Relaxed structures: GeSi3

Films of GeSi3 with (100) faces were cut to different thicknesses. Hydrogen caps every broken bond. The in-plane lattice was held at the bulk's, and all atoms relaxed.

GeSi3 (C2), relaxed in PBE:
{"group": "C2", "cell": {"a": 9.521, "b": 6.748, "c": 6.742, "beta": 134.86}, "sites": [["Ge", "4c", 0.1031, 0.149, 0.7574], ["Si", "4c", 0.0928, 0.8447, 0.9426], ["Si", "4c", 0.1049, 0.3581, 0.2497], ["Si", "4c", 0.1051, 0.6482, 0.4598]]}

The (100) surface of GeSi3 (C2), 6.7 Å film, hydrogen-capped, relaxed in PBE:
24
Lattice="6.7417 0 0 0 6.7476 0 0 0 20.3891" pbc="T T F"
H 0.748 4.869 6.435
H 4.037 5.35 6.549
H 6.009 1.478 6.564
H 2.603 1.808 6.557
Si 2.332 2.339 7.938
Ge 1.048 4.354 7.868
Si 4.334 5.839 7.94
Si 5.713 0.982 7.953
Si 0.971 0.981 9.241
Si 4.344 2.375 9.19
Ge 5.693 4.357 9.191
Si 2.343 5.802 9.228
Si 2.36 4.355 11.149
Ge 4.38 0.984 11.198
Si 0.989 2.428 11.161
Si 5.73 5.749 11.199
Si 5.74 2.465 12.45
Si 4.36 4.356 12.436
Ge 2.283 0.98 12.521
Si 1 5.713 12.451
H 6.036 1.976 13.84
H 4.064 4.852 13.825
H 0.729 5.182 13.832
H 2.583 1.495 13.954

The (100) surface of GeSi3 (C2), 6.7 Å film, hydrogen-capped, relaxed in r2SCAN:
24
Lattice="6.715 0 0 0 6.7185 0 0 0 20.3891" pbc="T T F"
H 0.73 4.853 6.478
H 5.983 1.47 6.575
H 2.594 1.821 6.572
H 4.032 5.302 6.571
Si 2.328 2.347 7.944
Ge 1.027 4.333 7.891
Si 4.319 5.803 7.948
Si 5.697 0.971 7.953
Si 0.98 0.986 9.232
Si 4.341 2.361 9.185
Ge 5.664 4.343 9.199
Si 2.325 5.769 9.224
Ge 4.369 0.984 11.19
Si 0.993 2.409 11.166
Si 2.338 4.345 11.157
Si 5.692 5.72 11.204
Si 5.715 2.444 12.441
Si 4.337 4.33 12.437
Si 0.991 5.706 12.445
Ge 2.291 0.974 12.498
H 6.001 1.943 13.818
H 4.05 4.83 13.815
H 0.725 5.18 13.818
H 2.588 1.494 13.911

The (100) surface of GeSi3 (C2), 10.1 Å film, hydrogen-capped, relaxed in PBE:
32
Lattice="6.7417 0 0 0 6.7476 0 0 0 23.7633" pbc="T T F"
H 0.766 4.891 6.445
H 6.026 1.447 6.542
H 2.563 1.803 6.549
H 4.028 5.348 6.554
Si 5.722 0.973 7.937
Si 2.319 2.339 7.933
Ge 1.055 4.367 7.877
Si 4.333 5.836 7.944
Si 4.344 2.374 9.157
Ge 5.697 4.353 9.195
Si 0.964 0.986 9.252
Si 2.351 5.808 9.252
Ge 4.386 1.008 11.18
Si 0.964 2.413 11.194
Si 2.352 4.382 11.195
Si 5.712 5.701 11.232
Si 0.977 5.701 12.531
Ge 2.304 1.008 12.583
Si 5.725 2.413 12.569
Si 4.337 4.382 12.569
Si 5.726 0.986 14.511
Si 4.338 5.808 14.511
Si 2.345 2.374 14.607
Ge 0.992 4.353 14.569
Si 0.968 0.973 15.826
Si 4.371 2.339 15.831
Si 2.357 5.836 15.82
Ge 5.634 4.367 15.886
H 0.664 1.447 17.221
H 4.126 1.803 17.215
H 2.662 5.348 17.21
H 5.923 4.891 17.319

The (100) surface of GeSi3 (C2), 10.1 Å film, hydrogen-capped, relaxed in r2SCAN:
32
Lattice="6.715 0 0 0 6.7185 0 0 0 23.7633" pbc="T T F"
H 0.745 4.869 6.49
H 5.991 1.451 6.568
H 2.561 1.812 6.574
H 4.024 5.304 6.579
Si 2.315 2.345 7.948
Ge 1.031 4.34 7.903
Si 5.699 0.966 7.951
Si 4.315 5.804 7.957
Si 0.971 0.987 9.249
Si 4.337 2.363 9.171
Ge 5.665 4.341 9.205
Si 2.329 5.77 9.247
Ge 4.365 1.006 11.189
Si 0.967 2.391 11.202
Si 2.337 4.366 11.201
Si 5.685 5.681 11.235
Si 0.978 5.681 12.529
Ge 2.298 1.006 12.575
Si 5.696 2.391 12.561
Si 4.326 4.366 12.562
Si 5.691 0.987 14.514
Si 4.334 5.77 14.516
Si 2.326 2.363 14.592
Ge 0.998 4.341 14.558
Si 0.964 0.966 15.813
Si 4.348 2.345 15.815
Si 2.348 5.804 15.807
Ge 5.632 4.34 15.86
H 0.672 1.451 17.195
H 4.102 1.812 17.189
H 2.639 5.304 17.184
H 5.918 4.869 17.274

The (100) surface of GeSi3 (C2), 13.5 Å film, hydrogen-capped, relaxed in PBE:
40
Lattice="6.7417 0 0 0 6.7476 0 0 0 27.1375" pbc="T T F"
H 0.762 4.887 6.441
H 6.023 1.453 6.54
H 2.561 1.8 6.549
H 4.03 5.349 6.544
Si 5.719 0.975 7.934
Si 2.316 2.337 7.933
Ge 1.052 4.365 7.875
Si 4.332 5.837 7.935
Si 4.341 2.375 9.158
Ge 5.693 4.353 9.193
Si 2.352 5.807 9.245
Si 0.96 0.983 9.252
Ge 4.394 1.015 11.186
Si 0.965 2.41 11.195
Si 2.357 4.375 11.184
Si 5.702 5.7 11.23
Si 0.975 5.701 12.509
Ge 2.31 1 12.584
Si 5.733 2.417 12.591
Si 4.329 4.385 12.582
Si 4.314 5.79 14.547
Si 5.718 1.011 14.556
Si 2.331 2.328 14.629
Ge 0.995 4.374 14.554
Si 4.346 2.326 15.907
Si 2.341 5.784 15.943
Si 0.948 1.001 15.954
Ge 5.654 4.389 15.951
Ge 4.354 0.979 17.945
Si 0.954 2.434 17.892
Si 2.345 4.357 17.885
Si 5.706 5.749 17.979
Si 5.715 2.463 19.202
Si 4.328 4.349 19.203
Si 0.99 5.711 19.204
Ge 2.253 0.991 19.263
H 6.017 1.975 20.593
H 4.024 4.827 20.597
H 0.745 5.174 20.588
H 2.543 1.513 20.697

The (100) surface of GeSi3 (C2), 13.5 Å film, hydrogen-capped, relaxed in r2SCAN:
40
Lattice="6.715 0 0 0 6.7185 0 0 0 27.1375" pbc="T T F"
H 0.739 4.866 6.496
H 5.988 1.452 6.574
H 2.558 1.813 6.581
H 4.023 5.305 6.582
Ge 1.026 4.339 7.911
Si 5.696 0.966 7.956
Si 2.312 2.344 7.956
Si 4.312 5.804 7.96
Si 4.334 2.362 9.178
Ge 5.659 4.34 9.213
Si 0.968 0.985 9.256
Si 2.327 5.77 9.251
Ge 4.369 1.011 11.2
Si 0.965 2.389 11.21
Si 2.337 4.363 11.203
Si 5.674 5.679 11.242
Si 0.972 5.682 12.521
Ge 2.301 1.001 12.581
Si 5.699 2.392 12.583
Si 4.317 4.369 12.58
Si 5.691 1.009 14.557
Si 2.321 2.323 14.617
Ge 0.992 4.36 14.557
Si 4.308 5.751 14.554
Si 0.955 1.003 15.935
Si 4.333 2.32 15.895
Ge 5.639 4.371 15.938
Si 2.327 5.749 15.927
Ge 4.348 0.981 17.925
Si 0.965 2.411 17.886
Si 2.325 4.345 17.882
Si 5.673 5.721 17.959
Ge 2.266 0.98 19.227
Si 5.695 2.444 19.178
Si 4.312 4.326 19.181
Si 0.981 5.703 19.182
H 2.554 1.506 20.641
H 5.984 1.946 20.556
H 4.02 4.812 20.564
H 0.735 5.172 20.556
